Relaxed structures: InGaAs2

One point defect at a time was put into InGaAs2: As-on-Ga antisite (site 1 of 2); Ga vacancy (site 2 of 2); As vacancy (next to 1 Ga and 3 In). The perfect cell has 32 atoms. Its lattice was held, and the atoms relaxed.

InGaAs2 (I-42m), relaxed in r2SCAN:
{"group": "I-42m", "cell": {"a": 5.887, "c": 23.547}, "sites": [["As", "8i", 0.2358, 0.2358, 0.1922], ["As", "8i", 0.2408, 0.2408, 0.9324], ["Ga", "4d", 0, 0.5, 0.25], ["Ga", "4e", 0, 0, 0.1285], ["In", "4c", 0, 0.5, 0], ["In", "4e", 0, 0, 0.3691]]}

InGaAs2 (I-42m), relaxed in PBEsol:
{"group": "I-42m", "cell": {"a": 5.874, "c": 23.492}, "sites": [["As", "8i", 0.2356, 0.2356, 0.6921], ["As", "8i", 0.2412, 0.2412, 0.4325], ["Ga", "4d", 0, 0.5, 0.25], ["Ga", "4e", 0, 0, 0.3718], ["In", "4c", 0, 0.5, 0], ["In", "4e", 0, 0, 0.131]]}

InGaAs2 (I-42m), relaxed in r2SCAN+D3(BJ):
{"group": "I-42m", "cell": {"a": 5.859, "c": 23.433}, "sites": [["As", "8i", 0.2355, 0.2355, 0.1922], ["As", "8i", 0.2409, 0.2409, 0.9324], ["Ga", "4d", 0, 0.5, 0.25], ["Ga", "4e", 0, 0, 0.1284], ["In", "4c", 0, 0.5, 0], ["In", "4e", 0, 0, 0.3689]]}

A neutral As-on-Ga antisite (site 1 of 2) in InGaAs2 (I-42m), 32-atom cell, relaxed in r2SCAN:
32
Lattice="-5.8873 5.8873 0 -5.8873 -5.8873 0 2.9436 2.9436 11.7735" pbc="T T T"
As -4.389 -4.389 1.496
As -1.498 -1.498 1.496
As -7.303 -1.416 1.596
As -4.471 1.416 1.596
Ga -5.887 0 3.026
As 0 0 3.006
In -2.944 -2.944 3.1
In -2.944 2.944 3.083
As -4.5 -1.387 4.523
As -7.275 1.387 4.523
As -1.434 1.434 4.619
As -4.453 4.453 4.619
Ga -5.869 -2.917 5.918
Ga -8.804 0.018 5.918
Ga -2.97 -0.018 5.918
Ga -5.905 2.917 5.918
As -1.561 -1.561 7.261
As -4.355 1.532 7.263
As 1.561 1.561 7.261
As -1.532 4.355 7.263
In -5.887 0 8.741
In 0 0 8.689
Ga -2.944 2.944 8.69
Ga -2.944 -2.944 8.764
As -1.546 1.546 10.128
As -4.342 4.342 10.128
As -4.356 -1.532 10.204
As -7.419 1.532 10.204
In -2.942 0.041 11.742
In -5.846 2.946 11.742
In -0.041 2.942 11.742
In -2.946 5.846 11.742

A neutral As-on-Ga antisite (site 1 of 2) in InGaAs2 (I-42m), 32-atom cell, relaxed in PBEsol:
32
Lattice="-5.8738 5.8738 0 -5.8738 -5.8738 0 2.9369 2.9369 11.7462" pbc="T T T"
As -4.382 -4.382 1.499
As -1.492 -1.492 1.499
As -7.289 -1.416 1.59
As -4.458 1.416 1.59
Ga -5.874 0 3.011
As 0 0 2.994
In -2.937 -2.937 3.1
In -2.937 2.937 3.078
As -4.492 -1.382 4.511
As -7.256 1.382 4.511
As -1.426 1.426 4.603
As -4.448 4.448 4.603
Ga -5.855 -2.911 5.903
Ga -8.785 0.019 5.903
Ga -2.963 -0.019 5.903
Ga -5.893 2.911 5.903
As -1.557 -1.557 7.245
As -4.343 1.53 7.244
As 1.557 1.557 7.245
As -1.53 4.343 7.244
Ga -2.937 -2.937 8.747
In -5.874 0 8.717
In 0 0 8.667
Ga -2.937 2.937 8.675
As -1.539 1.539 10.109
As -4.335 4.335 10.109
As -4.347 -1.527 10.182
As -7.4 1.527 10.182
In -2.935 0.039 11.717
In -5.835 2.939 11.717
In -0.039 2.935 11.717
In -2.939 5.835 11.717

A neutral As-on-Ga antisite (site 1 of 2) in InGaAs2 (I-42m), 32-atom cell, relaxed in r2SCAN+D3(BJ):
32
Lattice="-5.8585 5.8585 0 -5.8585 -5.8585 0 2.9293 2.9293 11.7164" pbc="T T T"
As -4.366 -4.366 1.49
As -1.492 -1.492 1.49
As -7.268 -1.41 1.59
As -4.449 1.41 1.59
Ga -5.859 0 3.01
As 0 0 2.989
In -2.929 -2.929 3.09
In -2.929 2.929 3.071
As -4.479 -1.379 4.502
As -7.238 1.379 4.502
As -1.426 1.426 4.598
As -4.433 4.433 4.598
Ga -5.84 -2.903 5.889
Ga -8.761 0.019 5.889
Ga -2.956 -0.019 5.889
Ga -5.877 2.903 5.889
As -1.554 -1.554 7.225
As -4.334 1.525 7.225
As 1.554 1.554 7.225
As -1.525 4.334 7.225
In 0 0 8.644
Ga -2.929 2.929 8.645
Ga -2.929 -2.929 8.723
In -5.859 0 8.698
As -1.538 1.538 10.077
As -4.32 4.32 10.077
As -4.334 -1.525 10.155
As -7.383 1.525 10.155
In -2.927 0.042 11.686
In -5.817 2.932 11.686
In -0.042 2.927 11.686
In -2.932 5.817 11.686

A neutral Ga vacancy (site 2 of 2) in InGaAs2 (I-42m), 32-atom cell, relaxed in r2SCAN:
31
Lattice="-5.8873 5.8873 0 -5.8873 -5.8873 0 2.9436 2.9436 11.7735" pbc="T T T"
In -5.887 -2.944 0.036
As -7.331 -1.41 1.627
As -10.331 1.41 1.627
As -4.479 1.413 1.602
As -7.296 4.474 1.602
Ga -5.918 0.032 3.088
In -8.769 2.918 3.146
In -3.006 2.969 3.146
Ga -5.857 5.855 3.088
As -4.488 -1.392 4.521
As -1.4 1.392 4.521
As -7.221 1.432 4.674
As -4.553 4.455 4.674
Ga -5.887 -2.944 5.884
Ga -8.831 0 5.871
Ga -2.944 0 5.913
As -4.384 1.615 7.097
As -7.391 4.272 7.097
As 1.547 1.548 7.256
As -1.547 4.339 7.256
In -5.849 0.057 8.628
In -5.926 5.83 8.628
Ga -2.91 -2.906 8.683
Ga -2.977 2.906 8.683
As -4.348 -1.501 10.163
As -7.415 1.534 10.154
As -1.539 1.501 10.163
As -4.36 4.354 10.154
In -5.887 2.944 11.765
In 0 2.944 11.754
In -2.944 5.887 11.761

A neutral Ga vacancy (site 2 of 2) in InGaAs2 (I-42m), 32-atom cell, relaxed in PBEsol:
31
Lattice="-5.8738 5.8738 0 -5.8738 -5.8738 0 2.9369 2.9369 11.7462" pbc="T T T"
In -5.874 -2.937 0.059
As -7.318 -1.399 1.645
As -1.415 -1.409 1.597
As -10.303 1.399 1.645
As -4.459 1.409 1.597
Ga -5.905 0.052 3.097
Ga -5.842 5.822 3.097
In -8.734 2.9 3.158
In -3.014 2.974 3.158
As -4.47 -1.384 4.517
As -1.404 1.384 4.517
As -7.148 1.485 4.727
As -4.599 4.389 4.727
Ga -8.811 0 5.819
Ga -2.937 0 5.936
Ga 0 2.937 5.871
As -4.427 1.663 7.016
As -7.321 4.211 7.016
As -1.548 4.336 7.233
As -4.326 7.412 7.233
In -5.821 0.069 8.589
Ga -2.99 2.894 8.647
Ga -8.757 2.979 8.647
In -5.926 5.805 8.589
As -4.324 -1.487 10.124
As -7.392 1.527 10.124
As -1.55 1.487 10.124
As -4.356 4.347 10.124
In -5.874 2.937 11.742
In 0 2.937 11.701
In -2.937 5.874 11.735

A neutral Ga vacancy (site 2 of 2) in InGaAs2 (I-42m), 32-atom cell, relaxed in r2SCAN+D3(BJ):
31
Lattice="-5.8585 5.8585 0 -5.8585 -5.8585 0 2.9293 2.9293 11.7164" pbc="T T T"
In -5.859 -2.929 0.047
As -7.297 -1.399 1.632
As -1.405 -1.405 1.594
As -10.279 1.399 1.632
As -4.453 1.405 1.594
Ga -5.887 0.041 3.08
In -8.718 2.9 3.141
In -2.999 2.958 3.141
Ga -5.83 5.818 3.08
As -4.464 -1.383 4.502
As -1.395 1.383 4.502
As -7.162 1.446 4.679
As -4.555 4.413 4.679
Ga -8.788 0 5.83
Ga -5.859 -2.929 5.855
Ga -2.929 0 5.895
As -4.382 1.628 7.036
As -7.335 4.231 7.036
As -1.542 4.319 7.218
As -4.317 7.398 7.218
In -5.815 0.062 8.576
Ga -2.971 2.892 8.633
Ga -8.746 2.967 8.633
In -5.902 5.797 8.576
As -4.319 -1.49 10.105
As -7.376 1.526 10.101
As -1.539 1.49 10.105
As -4.341 4.333 10.101
In -5.859 2.929 11.711
In 0 2.929 11.685
In -2.929 5.859 11.703

A neutral As vacancy (next to 1 Ga and 3 In) in InGaAs2 (I-42m), 32-atom cell, relaxed in r2SCAN:
31
Lattice="-5.8873 5.8873 0 -5.8873 -5.8873 0 2.9436 2.9436 11.7735" pbc="T T T"
In -6.197 -2.933 0.228
In -8.82 -0.309 0.228
As -4.401 1.486 1.54
As -4.478 -4.478 1.559
As -1.386 -1.386 1.582
In -2.617 3.27 2.545
In -2.932 -2.932 3.001
Ga 0.04 0.04 3.06
Ga -5.558 0.329 3.314
As -1.432 1.523 4.366
As -4.364 4.455 4.366
As -4.459 -1.424 4.559
As -7.311 1.428 4.559
Ga -2.9 0.092 5.837
Ga -5.795 2.988 5.837
Ga -0.053 2.904 5.894
Ga -2.984 5.835 5.894
As -1.531 -1.531 7.19
As -4.338 1.549 7.25
As 1.495 1.495 7.281
As -1.582 4.305 7.272
Ga -2.946 -2.946 8.704
In -5.909 -0.021 8.69
In -0.068 -0.068 8.824
Ga -2.969 2.918 8.798
As -4.389 -1.561 10.173
As -7.448 1.498 10.173
As -1.693 1.426 10.301
As -4.461 4.194 10.301
In -0.041 2.864 11.73
In -3.023 5.847 11.73

A neutral As vacancy (next to 1 Ga and 3 In) in InGaAs2 (I-42m), 32-atom cell, relaxed in PBEsol:
31
Lattice="-5.8738 5.8738 0 -5.8738 -5.8738 0 2.9369 2.9369 11.7462" pbc="T T T"
In -6.205 -2.907 0.241
In -8.781 -0.332 0.241
As -4.468 -4.468 1.536
As -4.379 1.494 1.536
As -1.381 -1.381 1.573
In -2.602 3.272 2.543
In -2.928 -2.928 2.984
Ga 0.044 0.044 3.045
Ga -5.556 0.318 3.296
As -1.43 1.526 4.347
As -4.348 4.443 4.347
As -4.447 -1.43 4.549
As -7.304 1.427 4.549
Ga -2.897 0.096 5.815
Ga -5.778 2.977 5.815
Ga -0.05 2.893 5.884
Ga -2.981 5.824 5.884
As -1.525 -1.525 7.165
As -4.328 1.545 7.234
As 1.489 1.489 7.28
As -1.578 4.295 7.254
Ga -2.932 -2.932 8.689
In -5.896 -0.022 8.669
In -0.075 -0.075 8.814
Ga -2.961 2.913 8.781
As -4.378 -1.55 10.154
As -7.423 1.496 10.154
As -1.699 1.418 10.286
As -4.455 4.175 10.286
In -0.042 2.858 11.7
In -3.015 5.831 11.7

A neutral As vacancy (next to 1 Ga and 3 In) in InGaAs2 (I-42m), 32-atom cell, relaxed in r2SCAN+D3(BJ):
31
Lattice="-5.8585 5.8585 0 -5.8585 -5.8585 0 2.9293 2.9293 11.7164" pbc="T T T"
In -6.18 -2.903 0.241
In -8.761 -0.322 0.241
As -4.456 -4.456 1.54
As -4.374 1.484 1.536
As -1.379 -1.379 1.575
In -2.593 3.265 2.534
In -2.921 -2.921 2.983
Ga 0.042 0.042 3.04
Ga -5.54 0.318 3.288
As -1.425 1.518 4.342
As -4.341 4.434 4.342
As -4.442 -1.422 4.536
As -7.28 1.417 4.536
Ga -2.888 0.093 5.802
Ga -5.765 2.971 5.802
Ga -0.052 2.887 5.87
Ga -2.972 5.807 5.87
As -1.524 -1.524 7.146
As -4.317 1.542 7.211
As -1.576 4.282 7.237
As 1.487 1.487 7.255
In -5.879 -0.021 8.646
Ga -2.926 -2.926 8.665
In -0.073 -0.073 8.786
Ga -2.955 2.903 8.756
As -4.363 -1.547 10.126
As -7.406 1.495 10.126
As -1.691 1.417 10.256
As -4.442 4.167 10.256
In -0.04 2.851 11.671
In -3.007 5.818 11.671
